Computed properties of Li4SnGe3N4O4 (P1)

This crystal was built from LiSiNO (Pca21) by replacing Si by Sn, then replacing 75% of the Sn by Ge in an ordered pattern.

We optimised the atoms and lattice with plane-wave PBEsol in VASP. We then ran the hybrid HSE06@PBE (GPAW) on the result. For comparison we relaxed it with the machine-learned potential MACE-MPA-0.

Computing times, on virtual CPUs of a shared server
Method | k-points | One run
PBEsol (VASP) | 4×4×5 | not given
HSE06@PBE (GPAW) | 3×2×3 | 1.7 min on 4 CPUs
MACE-MPA-0 | n/a | 1 s on 1 CPU
One run is the wall time to compute the 16-atom cell from scratch, at fixed geometry with those k-points, plus any analysis of its bands, orbitals and charges, which differs between methods.

The crystal is triclinic (P1). Its primitive cell in POSCAR format:
Li4SnGe3N4O4
1.0
5.4997 0.0163 0.001
0.019 6.5454 0.0058
0.0009 0.0046 5.0756
Li N O Sn Ge
4 4 4 1 3
Direct
0.6076 0.3982 0.9924
0.4069 0.6212 0.4959
0.9058 0.3947 0.4942
0.1054 0.6025 0.9933
0.3942 0.0996 0.107
0.6041 0.8778 0.6438
0.07 0.102 0.6413
0.8918 0.8951 0.1453
0.0682 0.643 0.6065
0.4411 0.6417 0.1137
0.9461 0.352 0.1118
0.5755 0.3861 0.6139
0.4224 0.1356 0.5108
0.9189 0.8657 0.5127
0.0658 0.119 0.0082
0.5764 0.8658 0.0089

Method | Band gap (eV) | Formation energy (eV/atom) | Volume per atom (Å³) | Bulk modulus (GPa)
PBEsol | 2.75 | −1.214 | 11.42 | n/a
HSE06@PBE | 4.25 | n/a | n/a | n/a
MACE-MPA-0 | n/a | −1.192 | 11.93 | 76

In PBEsol the gap is direct; the valence edge is mainly N p and O p.

At 0 K, MACE-MPA-0 finds no imaginary vibration in a supercell of 32 atoms. Its PBEsol energy of mixing from LiSnNO and LiGeNO in the Pca21 structure is +6 meV/atom.